Relaxed structures: HfTi2Ni2Si3

One point defect at a time was put into HfTi2Ni2Si3: Ni-on-Ti antisite (9-fold site); Ni vacancy (3-fold site); Hf-on-Ni antisite (3-fold site). The perfect cell has 32 atoms. Its lattice was held, and the atoms relaxed.

HfTi2Ni2Si3 (Pm), relaxed in r2SCAN:
{"group": "Pm", "cell": {"a": 4.683, "b": 3.697, "c": 6.729, "beta": 97.27}, "sites": [["Hf", "1a", 0.2823, 0, 0.9978], ["Ni", "1a", 0.8181, 0, 0.2299], ["Ni", "1b", 0.1317, 0.5, 0.7363], ["Si", "1a", 0.1462, 0, 0.5466], ["Si", "1b", 0.8174, 0.5, 0.0132], ["Si", "1b", 0.8218, 0.5, 0.4447], ["Ti", "1a", 0.6675, 0, 0.7011], ["Ti", "1b", 0.3149, 0.5, 0.3304]]}

HfTi2Ni2Si3 (Pm), relaxed in r2SCAN+rVV10:
{"group": "Pm", "cell": {"a": 4.658, "b": 3.693, "c": 6.702, "beta": 96.84}, "sites": [["Hf", "1a", 0.2805, 0, 0.9975], ["Ni", "1a", 0.8182, 0, 0.2318], ["Ni", "1b", 0.1332, 0.5, 0.7367], ["Si", "1a", 0.1492, 0, 0.5454], ["Si", "1b", 0.8095, 0.5, 0.014], ["Si", "1b", 0.8237, 0.5, 0.4461], ["Ti", "1a", 0.668, 0, 0.7007], ["Ti", "1b", 0.3178, 0.5, 0.3277]]}

A neutral Ni-on-Ti antisite (9-fold site) in HfTi2Ni2Si3 (Pm), 32-atom cell, relaxed in r2SCAN:
32
Lattice="-4.2709 0 6.4025 5.0738 0 7.0309 -4.6724 7.3941 -0.3142" pbc="T T T"
Ni -4.056 5.511 1.491
Ti -1.428 3.725 1.897
Si -3.788 3.661 2.762
Si 0.968 0 3.024
Si -5.285 5.513 3.366
Si -0.613 1.881 3.681
Ti -2.929 1.788 4.304
Ti -2.925 5.554 4.261
Ti 1.747 1.84 4.576
Ni -5.177 3.653 4.768
Ni -0.531 0 5.017
Ni -0.504 3.741 5.082
Si -5.149 5.523 6.145
Si -5.098 1.817 6.257
Si -0.477 1.871 6.459
Hf -2.94 3.705 6.486
Hf -2.817 0 6.63
Si -0.426 5.578 6.571
Hf 1.662 0 6.803
Hf 1.733 3.689 6.8
Ni -3.655 1.883 8.208
Ni -3.638 5.555 8.151
Ni 1.034 1.839 8.465
Ti -1.026 3.669 8.613
Ti 3.635 0 8.983
Ni -1.032 0 9.188
Si -3.387 3.733 9.478
Si 1.26 0 9.766
Si -4.883 5.566 10.061
Si -0.21 1.828 10.375
Ti -2.527 5.606 11.021
Ni -0.105 0 11.847

A neutral Ni-on-Ti antisite (9-fold site) in HfTi2Ni2Si3 (Pm), 32-atom cell, relaxed in PBEsol:
32
Lattice="-4.306 0 6.4844 4.8971 0 6.9752 -4.6015 7.3366 -0.2454" pbc="T T T"
Ni -3.969 5.462 1.562
Ti -1.445 3.667 1.927
Si -3.743 3.635 2.874
Si 0.913 0 3.051
Si -5.253 5.486 3.418
Si -0.651 1.85 3.663
Ti -2.926 1.771 4.412
Ti -2.922 5.526 4.385
Ti 1.68 1.81 4.631
Ni -5.179 3.633 4.815
Ni -0.607 0 5.044
Ni -0.578 3.703 5.06
Si -5.196 1.806 6.332
Si -5.228 5.472 6.253
Si -0.627 1.864 6.498
Hf -2.994 3.673 6.549
Si -0.594 5.531 6.577
Hf -2.909 0 6.689
Hf 1.543 0 6.818
Hf 1.607 3.664 6.794
Ni -3.696 5.5 8.23
Ni -3.674 1.874 8.292
Ni 0.906 1.837 8.476
Ti -1.149 3.669 8.656
Ti 3.45 0 8.937
Ni -1.168 0 9.131
Si -3.448 3.702 9.604
Si 1.125 0 9.789
Si -4.966 5.523 10.114
Si -0.365 1.814 10.359
Ti -2.631 5.566 11.141
Ni -0.271 0 11.837

A neutral Ni-on-Ti antisite (9-fold site) in HfTi2Ni2Si3 (Pm), 32-atom cell, relaxed in r2SCAN+rVV10:
32
Lattice="-4.2743 0 6.3957 5.0233 0 6.987 -4.6488 7.3865 -0.2957" pbc="T T T"
Ni -4.027 5.505 1.501
Ti -1.428 3.712 1.897
Si -3.77 3.66 2.781
Si 0.956 0 3.019
Si -5.265 5.51 3.369
Si -0.617 1.876 3.665
Ti -2.921 1.78 4.311
Ti -2.913 5.555 4.276
Ti 1.735 1.832 4.572
Ni -5.174 3.651 4.763
Ni -0.549 0 5
Ni -0.525 3.735 5.058
Si -5.171 5.518 6.146
Si -5.136 1.812 6.247
Si -0.522 1.868 6.442
Hf -2.958 3.695 6.472
Si -0.487 5.574 6.542
Hf -2.841 0 6.618
Hf 1.628 0 6.78
Hf 1.691 3.692 6.768
Ni -3.633 5.542 8.136
Ni -3.652 1.882 8.192
Ni 1.016 1.845 8.431
Ti -1.054 3.675 8.588
Ti 3.585 0 8.942
Ni -1.063 0 9.124
Si -3.395 3.726 9.473
Si 1.222 0 9.725
Si -4.893 5.56 10.028
Si -0.244 1.827 10.323
Ti -2.546 5.606 11.003
Ni -0.148 0 11.79

A neutral Ni vacancy (3-fold site) in HfTi2Ni2Si3 (Pm), 32-atom cell, relaxed in r2SCAN:
31
Lattice="-4.2709 0 6.4025 5.0738 0 7.0309 -4.6724 7.3941 -0.3142" pbc="T T T"
Ni -3.677 5.564 1.557
Ti -1.382 3.72 1.883
Si -3.7 3.694 2.836
Si 0.967 0.121 3.023
Si -5.114 5.596 3.34
Si -0.494 1.849 3.523
Ti -2.798 1.849 4.329
Ti -2.771 5.561 4.312
Ti 1.811 1.849 4.672
Ni -5.213 3.738 4.766
Ni -0.525 0.005 5.093
Ni -0.525 3.692 5.093
Si -5.675 5.574 6.212
Si -1.003 5.517 6.526
Hf -3.117 7.379 6.507
Hf -3.094 0.104 6.562
Si -0.769 1.849 6.565
Hf -3.094 3.594 6.562
Hf 1.555 3.712 6.821
Ni -3.275 5.527 8.274
Ti -5.606 7.315 8.36
Ni 1.202 1.849 8.553
Ti -0.981 7.371 8.6
Ti -0.933 3.776 8.674
Si -3.303 3.576 9.426
Si 1.373 0.003 9.866
Si -4.713 5.495 10.057
Si -0.138 1.849 10.405
Ti -2.37 5.531 11.029
Ni -4.811 7.353 11.482
Si -0.464 1.849 13.191

A neutral Ni vacancy (3-fold site) in HfTi2Ni2Si3 (Pm), 32-atom cell, relaxed in PBEsol:
31
Lattice="-4.306 0 6.4844 4.8971 0 6.9752 -4.6015 7.3366 -0.2454" pbc="T T T"
Ni -3.824 5.528 1.6
Ti -1.429 3.664 1.928
Si -3.706 3.669 2.903
Si 0.903 0.133 3.02
Si -5.176 5.568 3.426
Si -0.579 1.834 3.547
Ti -2.856 1.834 4.435
Ti -2.863 5.53 4.402
Ti 1.712 1.834 4.706
Ni -5.211 3.693 4.799
Ni -0.596 0.03 5.114
Ni -0.596 3.639 5.114
Si -5.421 5.508 6.311
Hf -3.092 0.063 6.627
Si -0.799 1.834 6.635
Hf -3.092 3.605 6.627
Si -0.819 5.497 6.557
Hf -3.085 7.305 6.58
Hf 1.516 3.7 6.826
Ni -3.528 5.476 8.33
Ti -5.681 7.275 8.447
Ni 1.018 1.834 8.532
Ti -1.079 3.73 8.692
Ti 3.468 0.004 8.903
Si -3.403 3.536 9.505
Si 1.191 -0.001 9.878
Si -4.88 5.437 10.156
Si -0.329 1.834 10.378
Ti -2.567 5.475 11.132
Ni -4.916 7.312 11.529
Si -0.532 1.834 13.23

A neutral Ni vacancy (3-fold site) in HfTi2Ni2Si3 (Pm), 32-atom cell, relaxed in r2SCAN+rVV10:
31
Lattice="-4.2743 0 6.3957 5.0233 0 6.987 -4.6488 7.3865 -0.2957" pbc="T T T"
Ni -3.708 5.557 1.559
Ti -1.39 3.713 1.885
Si -3.697 3.69 2.841
Si 0.951 0.121 3.011
Si -5.12 5.592 3.351
Si -0.509 1.847 3.509
Ti -2.804 1.847 4.334
Ti -2.789 5.557 4.314
Ti 1.786 1.847 4.659
Ni -5.207 3.729 4.758
Ni -0.545 0.014 5.076
Ni -0.545 3.68 5.076
Si -5.607 5.566 6.208
Si -0.958 5.514 6.504
Hf -3.109 7.367 6.496
Hf -3.095 0.093 6.551
Si -0.782 1.847 6.556
Hf -3.095 3.601 6.551
Hf 1.54 3.713 6.792
Ni -3.334 5.522 8.251
Ti -5.615 7.314 8.346
Ni 1.161 1.847 8.509
Ti -0.967 3.766 8.641
Ti -1.016 7.367 8.576
Si -3.324 3.573 9.407
Si 1.326 0.003 9.828
Si -4.746 5.487 10.043
Si -0.181 1.847 10.356
Ti -2.415 5.523 11.005
Ni -4.833 7.35 11.45
Si -0.485 1.847 13.149

A neutral Hf-on-Ni antisite (3-fold site) in HfTi2Ni2Si3 (Pm), 32-atom cell, relaxed in r2SCAN:
32
Lattice="-4.2709 0 6.4025 5.0738 0 7.0309 -4.6724 7.3941 -0.3142" pbc="T T T"
Ni -3.943 5.464 1.58
Ti -1.416 3.692 1.832
Si -3.811 7.368 2.831
Si -3.725 3.656 2.886
Si -5.295 5.576 3.378
Si -0.591 1.849 3.564
Ti -2.929 5.601 4.286
Ti -2.871 1.849 4.473
Ti 1.767 1.849 4.618
Ni -5.283 3.717 4.775
Ni -0.497 0.037 5.096
Ni -0.497 3.66 5.096
Hf -7.616 7.054 6.107
Si -5.228 5.573 6.213
Hf -2.943 4.038 6.421
Si -0.556 5.519 6.527
Si -0.668 1.849 6.613
Hf 1.635 0.029 6.819
Hf 1.635 3.669 6.819
Hf -3.18 1.849 7.888
Ni -3.541 5.627 8.296
Ti -5.687 7.334 8.379
Ni 1.195 1.849 8.589
Ti -1.014 3.757 8.693
Ti 3.658 0.005 8.863
Si -3.409 3.723 9.547
Si 1.348 0.041 9.917
Si -4.894 5.515 10.095
Si -0.156 1.849 10.423
Ti -2.527 5.491 11.003
Ni -4.881 7.374 11.491
Si -0.263 1.849 13.194

A neutral Hf-on-Ni antisite (3-fold site) in HfTi2Ni2Si3 (Pm), 32-atom cell, relaxed in PBEsol:
32
Lattice="-4.306 0 6.4844 4.8971 0 6.9752 -4.6015 7.3366 -0.2454" pbc="T T T"
Ni -3.887 5.485 1.628
Ti -1.422 3.649 1.908
Si -3.717 3.633 2.909
Si -3.741 7.316 2.996
Si -5.251 5.533 3.429
Si -0.635 1.834 3.614
Ti -2.911 5.5 4.396
Ti -2.906 1.834 4.514
Ti 1.713 1.834 4.713
Ni -5.263 3.674 4.794
Ni -0.581 0.026 5.125
Ni -0.581 3.642 5.125
Hf -7.616 7.072 6.22
Si -5.318 5.482 6.301
Hf -3.014 3.933 6.465
Si -0.717 5.523 6.546
Hf -3.081 7.314 6.576
Si -0.79 1.834 6.655
Hf 1.521 3.691 6.821
Hf -3.267 1.834 8.038
Ni -3.591 5.52 8.357
Ti -5.747 7.218 8.446
Ni 1.023 1.834 8.525
Ti -1.145 3.787 8.691
Ti 3.475 0.02 8.883
Si -3.445 3.689 9.726
Si 1.18 0.035 9.885
Si -4.955 5.471 10.159
Si -0.343 1.834 10.342
Ti -2.616 5.505 11.126
Ni -4.967 7.331 11.523
Si -0.478 1.834 13.231

A neutral Hf-on-Ni antisite (3-fold site) in HfTi2Ni2Si3 (Pm), 32-atom cell, relaxed in r2SCAN+rVV10:
32
Lattice="-4.2743 0 6.3957 5.0233 0 6.987 -4.6488 7.3865 -0.2957" pbc="T T T"
Ni -3.909 5.47 1.588
Ti -1.413 3.688 1.845
Si -3.716 3.651 2.884
Si -3.786 7.362 2.858
Si -5.269 5.568 3.377
Si -0.6 1.847 3.563
Ti -2.912 5.582 4.296
Ti -2.875 1.847 4.468
Ti 1.754 1.847 4.622
Ni -5.275 3.708 4.76
Ni -0.524 0.033 5.08
Ni -0.524 3.66 5.08
Hf -7.619 7.067 6.112
Si -5.261 5.555 6.199
Hf -2.97 4.013 6.407
Si -0.613 5.525 6.495
Si -0.7 1.847 6.592
Hf 1.598 0.014 6.79
Hf 1.598 3.679 6.79
Hf -3.197 1.847 7.89
Ni -3.534 5.61 8.28
Ti -5.689 7.312 8.357
Ni 1.159 1.847 8.536
Ti -1.04 3.768 8.653
Ti 3.61 0.005 8.832
Si -3.412 3.718 9.55
Si 1.307 0.042 9.871
Si -4.894 5.512 10.069
Si -0.199 1.847 10.357
Ti -2.537 5.498 10.988
Ni -4.9 7.372 11.452
Si -0.328 1.847 13.147
